Relaxed structures: Ir

Films of Ir with (11-20) faces were cut to different thicknesses. Each has the bulk's composition, and bare surfaces. The in-plane lattice was held at the bulk's, and all atoms relaxed.

The (11-20) surface of Ir (P63/mmc), 4.1 Å film, relaxed in PBE (VASP):
6
Lattice="4.4532 0 0 0 4.7637 0 0 0 15.7504" pbc="T T F"
Ir 3.34 0.621 6.623
Ir 1.113 4.143 6.623
Ir 1.113 1.775 7.875
Ir 3.34 2.989 7.875
Ir 3.34 0.621 9.127
Ir 1.113 4.143 9.127

The (11-20) surface of Ir (P63/mmc), 5.5 Å film, relaxed in PBE (VASP):
8
Lattice="4.4532 0 0 0 4.7637 0 0 0 17.1256" pbc="T T F"
Ir 3.34 0.699 6.643
Ir 1.113 4.065 6.643
Ir 1.113 1.685 7.857
Ir 3.34 3.079 7.857
Ir 3.34 0.697 9.268
Ir 1.113 4.067 9.268
Ir 1.113 1.683 10.483
Ir 3.34 3.081 10.483

The (11-20) surface of Ir (P63/mmc), 6.9 Å film, relaxed in PBE (VASP):
10
Lattice="4.4532 0 0 0 4.7637 0 0 0 18.5008" pbc="T T F"
Ir 3.34 0.699 6.649
Ir 1.113 4.065 6.649
Ir 1.113 1.673 7.822
Ir 3.34 3.09 7.822
Ir 3.34 0.814 9.25
Ir 1.113 3.95 9.25
Ir 1.113 1.673 10.678
Ir 3.34 3.09 10.678
Ir 3.34 0.699 11.851
Ir 1.113 4.065 11.851

The (11-20) surface of Ir (P63/mmc), 8.3 Å film, relaxed in PBE (VASP):
12
Lattice="4.4532 0 0 0 4.7637 0 0 0 19.876" pbc="T T F"
Ir 3.34 0.689 6.656
Ir 1.113 4.075 6.656
Ir 1.113 1.682 7.865
Ir 3.34 3.082 7.865
Ir 3.34 0.791 9.252
Ir 1.113 3.973 9.252
Ir 1.113 1.591 10.624
Ir 3.34 3.172 10.624
Ir 3.34 0.7 12.011
Ir 1.113 4.064 12.011
Ir 1.113 1.693 13.22
Ir 3.34 3.071 13.22
